Monoclinic AsPNb2O8 from first principles

AsPNb2O8 was modelled from AsNbO4 (Pna21) by replacing 50% of the As by P in an ordered pattern.

We optimised the atoms and lattice with plane-wave PBEsol in VASP, keeping the symmetry. We then ran the hybrid HSE06@PBE (GPAW) on the result. For comparison we relaxed it with the machine-learned potential SevenNet-0.

Computing times, on virtual CPUs of a shared server
Method | k-points | One run
PBEsol (VASP) | 4×4×2 | not given
r2SCAN (GPAW) | 4×4×2 | 29 min on 8 CPUs
HSE06@PBE (GPAW) | 2×3×1 | 2.6 min on 6 CPUs
SevenNet-0 | n/a | under 1 s on 1 CPU
One run is the wall time to compute the 24-atom cell from scratch, at fixed geometry with those k-points, plus any analysis of its bands, orbitals and charges, which differs between methods.

The formation energy's elemental references include orthorhombic P.

Method | Band gap (eV) | Formation energy (eV/atom) | Volume per atom (Å³) | Bulk modulus (GPa)
PBEsol | 2.33 | −2.172 | 12.97 | n/a
HSE06@PBE | 3.83 | n/a | n/a | n/a
SevenNet-0 | n/a | −2.031 | 14.09 | 54

In PBEsol the gap is nearly direct; the conduction edge is mainly Nb d.

At 0 K, SevenNet-0 finds no imaginary vibration in a supercell of 48 atoms. Its PBEsol energy of mixing from AsNbO4 and PNbO4 in the Pna21 structure is −6 meV/atom.

data_AsPNb2O8
_symmetry_space_group_name_H-M 'Pc'
_symmetry_Int_Tables_number 7
_cell_length_a 4.894
_cell_length_b 5.409
_cell_length_c 12.735
_cell_angle_alpha 90
_cell_angle_beta 112.54
_cell_angle_gamma 90
loop_
_atom_site_label
_atom_site_fract_x
_atom_site_fract_y
_atom_site_fract_z
O1 0.1534 0.1627 0.9417
O2 0.7726 0.1056 0.0419
O3 0.652 0.0971 0.3336
O4 0.3279 0.0981 0.657
O5 0.2446 0.3332 0.4354
O6 0.8225 0.6032 0.0321
O7 0.5028 0.6305 0.332
O8 0.4845 0.4041 0.1538
P1 0.6381 0.1655 0.7586
As1 0.3312 0.332 0.2586
Nb1 0.0309 0.1388 0.5031
Nb2 0.4953 0.3565 0.008